Relaxed structures: MnFe2

Biaxial strain was applied to MnFe2 in the (0001) plane. Positive strain is tensile. Indices refer to the conventional cell of the ordered crystal (P-3m1). On the cubic axes of the simpler crystal in which Mn and Fe aren't told apart, (0001) is of the type {111}. The atoms and the rest of the lattice relaxed, so that the only stress is the imposed one.

MnFe2 (P-3m1), -1% biaxial strain in the (0001) plane, spin-polarized, relaxed in PBEsol:
{"group": "P-3m1", "cell": {"a": 3.887, "c": 4.835}, "sites": [["Fe", "1a", 0, 0, 0], ["Fe", "1b", 0, 0, 0.5], ["Fe", "2d", "1/3", "2/3", 0.1655], ["Mn", "2d", "1/3", "2/3", 0.6622]]}

MnFe2 (P-3m1), -2% biaxial strain in the (0001) plane, spin-polarized, relaxed in PBEsol:
{"group": "P-3m1", "cell": {"a": 3.847, "c": 4.867}, "sites": [["Fe", "1a", 0, 0, 0], ["Fe", "1b", 0, 0, 0.5], ["Fe", "2d", "1/3", "2/3", 0.1658], ["Mn", "2d", "1/3", "2/3", 0.6622]]}

MnFe2 (P-3m1), -3% biaxial strain in the (0001) plane, spin-polarized, relaxed in PBEsol:
{"group": "P-3m1", "cell": {"a": 3.808, "c": 4.903}, "sites": [["Fe", "1a", 0, 0, 0], ["Fe", "1b", 0, 0, 0.5], ["Fe", "2d", "1/3", "2/3", 0.1662], ["Mn", "2d", "1/3", "2/3", 0.6623]]}

MnFe2 (P-3m1), -3% biaxial strain in the (0001) plane, other dimensions held, spin-polarized, relaxed in PBEsol:
{"group": "P-3m1", "cell": {"a": 3.808, "c": 4.807}, "sites": [["Fe", "1a", 0, 0, 0], ["Fe", "1b", 0, 0, 0.5], ["Fe", "2d", "1/3", "2/3", 0.1654], ["Mn", "2d", "1/3", "2/3", 0.6623]]}
